Relaxed structures: ScInTe2

Superlattices of ScInTe2 and ScInSe2 were built with (11-20) interfaces. Each has n planes of Te and then n of Se, and n was varied. Indices refer to the conventional cell of the ordered crystal (R3m). Each stands free: its atoms and lattice relaxed, so the two kinds of layer share one in-plane lattice. The two pure crystals are given unstrained, in the same structure.

ScInTe2 (R3m), relaxed in SG4 (VASP):
{"group": "R3m", "cell": {"a": 4.062, "c": 24.136}, "sites": [["In", "3a", 0, 0, 0.1673], ["Sc", "3a", 0, 0, 0.0001], ["Te", "3a", 0, 0, 0.4051], ["Te", "3a", 0, 0, 0.5963]]}

ScInTeSe (Pm), 1 + 1 superlattice, relaxed in PBEsol (VASP):
{"group": "Pm", "cell": {"a": 6.837, "b": 3.961, "c": 8.197, "beta": 105.8}, "sites": [["In", "1a", 0.2077, 0, 0.4932], ["In", "1b", 0.623, 0.5, 0.5176], ["Sc", "1a", 0.0033, 0, 0.0005], ["Sc", "1b", 0.4987, 0.5, 0.9994], ["Se", "1a", 0.3947, 0, 0.1819], ["Se", "1a", 0.6143, 0, 0.8188], ["Te", "1b", 0.088, 0.5, 0.7702], ["Te", "1b", 0.9075, 0.5, 0.2306]]}

ScInTeSe (Pm), 1 + 1 superlattice, relaxed in SG4 (VASP):
{"group": "Pm", "cell": {"a": 6.797, "b": 3.936, "c": 8.182, "beta": 105.81}, "sites": [["In", "1a", 0.2089, 0, 0.4962], ["In", "1b", 0.6203, 0.5, 0.5124], ["Sc", "1a", 0.0036, 0, 0.0017], ["Sc", "1b", 0.499, 0.5, 0.9985], ["Se", "1a", 0.3963, 0, 0.1841], ["Se", "1a", 0.614, 0, 0.8171], ["Te", "1b", 0.087, 0.5, 0.7692], ["Te", "1b", 0.9082, 0.5, 0.233]]}

ScInTeSe (Pc), 2 + 2 superlattice, relaxed in PBEsol (VASP):
{"group": "Pc", "cell": {"a": 8.217, "b": 7.918, "c": 6.833, "beta": 105.88}, "sites": [["In", "2a", 0.4933, 0.3984, 0.3095], ["In", "2a", 0.5015, 0.1585, 0.8528], ["Sc", "2a", 0.0004, 0.1389, 0.001], ["Sc", "2a", 0.9989, 0.3869, 0.5004], ["Se", "2a", 0.1852, 0.3761, 0.8929], ["Se", "2a", 0.8109, 0.3758, 0.1095], ["Te", "2a", 0.2233, 0.1263, 0.4089], ["Te", "2a", 0.7742, 0.1267, 0.5875]]}

ScInTeSe (Pc), 2 + 2 superlattice, relaxed in SG4 (VASP):
{"group": "Pc", "cell": {"a": 8.211, "b": 7.864, "c": 6.78, "beta": 105.8}, "sites": [["In", "2a", 0.4942, 0.4004, 0.3081], ["In", "2a", 0.501, 0.1593, 0.8541], ["Sc", "2a", 0.0002, 0.138, 0.0009], ["Sc", "2a", 0.999, 0.3863, 0.5006], ["Se", "2a", 0.1864, 0.376, 0.8937], ["Se", "2a", 0.8096, 0.3758, 0.1088], ["Te", "2a", 0.2257, 0.1265, 0.4097], ["Te", "2a", 0.7716, 0.1269, 0.5867]]}

ScInSe2 (R3m), relaxed in PBEsol (VASP):
{"group": "R3m", "cell": {"a": 3.827, "c": 22.988}, "sites": [["In", "3a", 0, 0, 0.1676], ["Sc", "3a", 0, 0, 0.0001], ["Se", "3a", 0, 0, 0.4011], ["Se", "3a", 0, 0, 0.5999]]}

ScInSe2 (R3m), relaxed in SG4 (VASP):
{"group": "R3m", "cell": {"a": 3.803, "c": 22.992}, "sites": [["In", "3a", 0, 0, 0.8325], ["Sc", "3a", 0, 0, 0.9999], ["Se", "3a", 0, 0, 0.4005], ["Se", "3a", 0, 0, 0.5984]]}
